Relaxed structures: HfTi4VN6

The amount of O in HfTi4VN6 was varied, by putting it in place of one N atom (site 2 of 6) in cells of 48 and 12 atoms. In each cell the atoms and the lattice relaxed.

HfTi4VN6 (P3m1), relaxed in PBEsol (VASP):
{"group": "P3m1", "cell": {"a": 3.001, "c": 14.631}, "sites": [["Hf", "1c", "2/3", "1/3", 0.8348], ["N", "1a", 0, 0, 0.2483], ["N", "1a", 0, 0, 0.7429], ["N", "1b", "1/3", "2/3", 0.412], ["N", "1b", "1/3", "2/3", 0.9274], ["N", "1c", "2/3", "1/3", 0.0918], ["N", "1c", "2/3", "1/3", 0.5774], ["Ti", "1a", 0, 0, 0.0109], ["Ti", "1a", 0, 0, 0.4957], ["Ti", "1b", "1/3", "2/3", 0.6593], ["Ti", "1c", "2/3", "1/3", 0.3296], ["V", "1b", "1/3", "2/3", 0.1698]]}

HfTi4VN6 (P3m1), relaxed in LDA (GPAW):
{"group": "P3m1", "cell": {"a": 2.981, "c": 14.532}, "sites": [["Hf", "1c", "2/3", "1/3", 0.8349], ["N", "1a", 0, 0, 0.2482], ["N", "1a", 0, 0, 0.7423], ["N", "1b", "1/3", "2/3", 0.4118], ["N", "1b", "1/3", "2/3", 0.9281], ["N", "1c", "2/3", "1/3", 0.0922], ["N", "1c", "2/3", "1/3", 0.5771], ["Ti", "1a", 0, 0, 0.0113], ["Ti", "1a", 0, 0, 0.4955], ["Ti", "1b", "1/3", "2/3", 0.6591], ["Ti", "1c", "2/3", "1/3", 0.3295], ["V", "1b", "1/3", "2/3", 0.1699]]}

O substituting for N (site 2 of 6) in HfTi4VN6 (P3m1), 4.17% O, relaxed in r2SCAN (VASP) (doubtful: the cells may differ in a second way, such as a distortion that only some of them made, so their differences needn't come from the stated change):
{"group": "P3m1", "cell": {"a": 6.055, "c": 14.753}, "sites": [["Hf", "1b", "1/3", "2/3", 0.8348], ["Hf", "3d", 0.3341, 0.167, 0.8341], ["N", "1a", 0, 0, 0.7443], ["N", "1b", "1/3", "2/3", 0.0833], ["N", "1b", "1/3", "2/3", 0.5782], ["N", "1c", "2/3", "1/3", 0.413], ["N", "1c", "2/3", "1/3", 0.9254], ["N", "3d", 0.0014, 0.5007, 0.744], ["N", "3d", 0.1656, 0.3312, 0.9253], ["N", "3d", 0.1656, 0.3312, 0.4124], ["N", "3d", 0.3269, 0.1634, 0.0932], ["N", "3d", 0.3329, 0.1664, 0.5782], ["N", "3d", 0.5009, 0.0017, 0.2496], ["O", "1a", 0, 0, 0.249], ["Ti", "1a", 0, 0, 0.0149], ["Ti", "1a", 0, 0, 0.4967], ["Ti", "1b", "1/3", "2/3", 0.3307], ["Ti", "1c", "2/3", "1/3", 0.6598], ["Ti", "3d", 0.1663, 0.3326, 0.6601], ["Ti", "3d", 0.3437, 0.1718, 0.333], ["Ti", "3d", 0.5008, 0.0017, 0.4957], ["Ti", "3d", 0.504, 0.0079, 0.0089], ["V", "1c", "2/3", "1/3", 0.1607], ["V", "3d", 0.1857, 0.3715, 0.1686]]}

O substituting for N (site 2 of 6) in HfTi4VN6 (P3m1), 4.17% O, relaxed in PBEsol (VASP) (doubtful: the cells may differ in a second way, such as a distortion that only some of them made, so their differences needn't come from the stated change):
{"group": "P3m1", "cell": {"a": 6.008, "c": 14.647}, "sites": [["Hf", "1b", "1/3", "2/3", 0.8348], ["Hf", "3d", 0.3339, 0.167, 0.8342], ["N", "1a", 0, 0, 0.7432], ["N", "1b", "1/3", "2/3", 0.0847], ["N", "1b", "1/3", "2/3", 0.5777], ["N", "1c", "2/3", "1/3", 0.413], ["N", "1c", "2/3", "1/3", 0.9268], ["N", "3d", 0.0011, 0.5006, 0.7428], ["N", "3d", 0.1657, 0.3314, 0.4121], ["N", "3d", 0.1658, 0.3315, 0.9268], ["N", "3d", 0.3277, 0.1639, 0.0942], ["N", "3d", 0.3329, 0.1664, 0.5778], ["N", "3d", 0.5003, 0.0007, 0.2493], ["O", "1a", 0, 0, 0.2478], ["Ti", "1a", 0, 0, 0.0141], ["Ti", "1a", 0, 0, 0.4961], ["Ti", "1b", "1/3", "2/3", 0.331], ["Ti", "1c", "2/3", "1/3", 0.6596], ["Ti", "3d", 0.1663, 0.3326, 0.6598], ["Ti", "3d", 0.3439, 0.1719, 0.3329], ["Ti", "3d", 0.5008, 0.0016, 0.4955], ["Ti", "3d", 0.503, 0.006, 0.0092], ["V", "1c", "2/3", "1/3", 0.1636], ["V", "3d", 0.1843, 0.3686, 0.1681]]}

O substituting for N (site 2 of 6) in HfTi4VN6 (P3m1), 16.7% O, relaxed in r2SCAN (VASP):
12
Lattice="3.0378 0 0 -1.5189 2.6308 0 0 0 14.7812" pbc="T T T"
Ti 0 0 0.17
N 1.519 0.877 1.336
V 0 1.754 2.298
O 0 0 3.718
Ti 1.519 0.877 5.018
N 0 1.754 6.118
Ti 0 0 7.317
N 1.519 0.877 8.563
Ti 0 1.754 9.789
N 0 0 11.001
Hf 1.519 0.877 12.31
N 0 1.754 13.656

O substituting for N (site 2 of 6) in HfTi4VN6 (P3m1), 16.7% O, relaxed in PBEsol (VASP):
12
Lattice="3.0119 0 0 -1.5059 2.6084 0 0 0 14.7033" pbc="T T T"
Ti 0 0 0.158
N 1.506 0.869 1.34
V 0 1.739 2.29
O 0 0 3.704
Ti 1.506 0.869 4.994
N 0 1.739 6.089
Ti 0 0 7.28
N 1.506 0.869 8.513
Ti 0 1.739 9.733
N 0 0 10.923
Hf 1.506 0.869 12.243
N 0 1.739 13.602

O substituting for N (site 2 of 6) in HfTi4VN6 (P3m1), 16.7% O, relaxed in LDA (GPAW):
12
Lattice="2.9906 0 0 -1.4953 2.5899 0 0 0 14.5895" pbc="T T T"
Ti 0 0 0.164
N 1.495 0.863 1.345
V 0 1.727 2.287
O 0 0 3.671
Ti 1.495 0.863 4.943
N 0 1.727 6.034
Ti 0 0 7.216
N 1.495 0.863 8.439
Ti 0 1.727 9.651
N 0 0 10.829
Hf 1.495 0.863 12.151
N 0 1.727 13.513
